Relaxed structures: BaPtZnIn

In BaPtZnIn, every Pt atom was replaced by Cu, Ir or Au. Each began in the structure of BaPtZnIn, and the atoms and the lattice relaxed within its symmetry.

BaPtZnIn (R3m), relaxed in BLYP (SIESTA):
{"group": "R3m", "cell": {"a": 4.605, "c": 18.49}, "sites": [["Ba", "3a", 0, 0, 0.9984], ["In", "3a", 0, 0, 0.803], ["Pt", "3a", 0, 0, 0.2041], ["Zn", "3a", 0, 0, 0.5402]]}

BaCuZnIn (R3m), relaxed in PBEsol (our DFT code):
{"group": "R3m", "cell": {"a": 4.407, "c": 17.978}, "sites": [["Ba", "3a", 0, 0, 0.9953], ["Cu", "3a", 0, 0, 0.8018], ["In", "3a", 0, 0, 0.1906], ["Zn", "3a", 0, 0, 0.4665]]}

BaCuZnIn (R3m), relaxed in BLYP (SIESTA):
{"group": "R3m", "cell": {"a": 4.525, "c": 18.721}, "sites": [["Ba", "3a", 0, 0, 0.0023], ["Cu", "3a", 0, 0, 0.2003], ["In", "3a", 0, 0, 0.8049], ["Zn", "3a", 0, 0, 0.5382]]}

BaIrZnIn (R3m), relaxed in BLYP (SIESTA):
{"group": "R3m", "cell": {"a": 4.508, "c": 18.776}, "sites": [["Ba", "3a", 0, 0, 0.9969], ["In", "3a", 0, 0, 0.8024], ["Ir", "3a", 0, 0, 0.2033], ["Zn", "3a", 0, 0, 0.5433]]}

BaAuZnIn (R3m), relaxed in BLYP (SIESTA):
{"group": "R3m", "cell": {"a": 4.704, "c": 18.583}, "sites": [["Au", "3a", 0, 0, 0.2071], ["Ba", "3a", 0, 0, 0.001], ["In", "3a", 0, 0, 0.7997], ["Zn", "3a", 0, 0, 0.538]]}

BaCuZnIn (R3m), held on the lattice of BaPtZnIn, relaxed in r2SCAN (our DFT code):
{"group": "R3m", "cell": {"a": 4.507, "c": 18.186}, "sites": [["Ba", "3a", 0, 0, 0.9938], ["Cu", "3a", 0, 0, 0.8033], ["In", "3a", 0, 0, 0.188], ["Zn", "3a", 0, 0, 0.4691]]}

BaCuZnIn (R3m), held on the lattice of BaPtZnIn, relaxed in PBEsol (our DFT code):
{"group": "R3m", "cell": {"a": 4.477, "c": 17.818}, "sites": [["Ba", "3a", 0, 0, 0.0056], ["Cu", "3a", 0, 0, 0.1975], ["In", "3a", 0, 0, 0.8107], ["Zn", "3a", 0, 0, 0.5319]]}

BaCuZnIn (R3m), held on the lattice of BaPtZnIn, relaxed in BLYP (SIESTA):
{"group": "R3m", "cell": {"a": 4.605, "c": 18.488}, "sites": [["Ba", "3a", 0, 0, 0.003], ["Cu", "3a", 0, 0, 0.2], ["In", "3a", 0, 0, 0.8062], ["Zn", "3a", 0, 0, 0.5366]]}
